Relaxed structures: Ni

Films of Ni with (111) faces were cut to different thicknesses. Each has the bulk's composition, and bare surfaces. The in-plane lattice was held at the bulk's, and all atoms relaxed.

The (111) surface of Ni (Fm-3m), 6.0 Å film, spin-polarized, relaxed in PBEsol (VASP):
3
Lattice="2.4472 0 0 -1.2236 2.1193 0 0 0 16.9962" pbc="T T F"
Ni 0.612 0.353 6.527
Ni 0.612 1.766 8.498
Ni -0.612 1.06 10.469

The (111) surface of Ni (Fm-3m), 8.0 Å film, spin-polarized, relaxed in PBEsol (VASP):
4
Lattice="2.4472 0 0 -1.2236 2.1193 0 0 0 18.9943" pbc="T T F"
Ni 0.612 0.353 6.528
Ni 0.612 1.766 8.501
Ni -0.612 1.06 10.494
Ni 0.612 0.353 12.466

The (111) surface of Ni (Fm-3m), 10.0 Å film, spin-polarized, relaxed in PBEsol (VASP):
5
Lattice="2.4472 0 0 -1.2236 2.1193 0 0 0 20.9923" pbc="T T F"
Ni 0.612 0.353 6.526
Ni 0.612 1.766 8.499
Ni -0.612 1.06 10.496
Ni 0.612 0.353 12.493
Ni 0.612 1.766 14.466
